Crystal record: AgInTiS3 (Cmcm)

The starting structure is a calculated one from the Open Quantum Materials Database.

How was it computed?
We optimised the atoms and lattice with plane-wave r2SCAN in our DFT code, keeping the symmetry. We then ran the hybrid HSE06 (our DFT code) on the result. For comparison we relaxed it with PBEsol (our DFT code) and the machine-learned potential PET-MAD-S 1.6.

Computing times, on virtual CPUs of a shared AMD EPYC server
Method | k-points | One run
r2SCAN (our DFT code) | 7×7×3 | 57 s on 1 CPU
r2SCAN (VASP) | 7×7×3 | not given
PBEsol (our DFT code) | 7×7×3 | 35 s on 1 CPU
r2SCAN+D3(BJ)-ATM (our DFT code) | 7×7×3 | 44 s on 1 CPU
mBEEF (VASP) | 7×7×3 | not given
HISS (our DFT code) | 5×5×2 | 71 s on 2 CPUs
HSE06 (our DFT code) | 5×5×2 | 60 s on 2 CPUs
PET-MAD-S 1.6 | n/a | under 1 s on 1 CPU
One run is the wall time to compute the 12-atom cell from scratch, at fixed geometry with those k-points, plus any analysis of its bands, orbitals and charges, which differs between methods. Semilocal runs correct the energies, forces and stresses of HISS (our DFT code) and HSE06 (our DFT code) for a coarse k-mesh, and a single run's time leaves them out.

The formation energy's elemental references include the S8 molecule. The HSE06 k-mesh is coarse, which can put its gap about 0.1 eV off.

What does the calculation predict?
Property | Method and value
Band gap (eV) | r2SCAN gives 0.07, HSE06 gives 0.40, PBEsol gives 0.00
Formation energy (eV/atom) | r2SCAN gives −0.930, PBEsol gives −0.791, PET-MAD-S 1.6 gives −0.947
Volume per atom (Å³) | r2SCAN gives 21.62, PBEsol gives 20.82, PET-MAD-S 1.6 gives 21.64
Bulk modulus (GPa) | PBEsol gives 61, PET-MAD-S 1.6 gives 57
Harmonic-mean electron mass (m_e) | HSE06 gives 0.827
Harmonic-mean hole mass (m_e) | HSE06 gives 0.18

The r2SCAN gap is so narrow that the bands may be crossed or inverted.

What is known of its stability?
At 0 K, PBEsol finds it unstable, with imaginary vibration at the zone centre (down to 28i cm⁻¹).

Where are the atoms?
The crystal is orthorhombic (Cmcm). Its primitive cell in extended XYZ format, in Å:
12
Lattice="-3.4952 0 0 -1.7476 7.653 0 0 0 -9.6997" pbc="T T T"
S -3.495 0.547 -7.275
S -1.748 7.106 -2.425
S -3.495 5.996 -9.388
S -1.748 1.657 -0.311
S -1.748 1.657 -4.539
S -3.495 5.996 -5.161
Ti 0 0 0
Ti 0 0 -4.85
Ag -3.495 4.688 -7.275
Ag -1.748 2.965 -2.425
In -1.748 2.487 -7.275
In -3.495 5.166 -2.425

Ti has 6 S at 2.43 to 2.49 Å.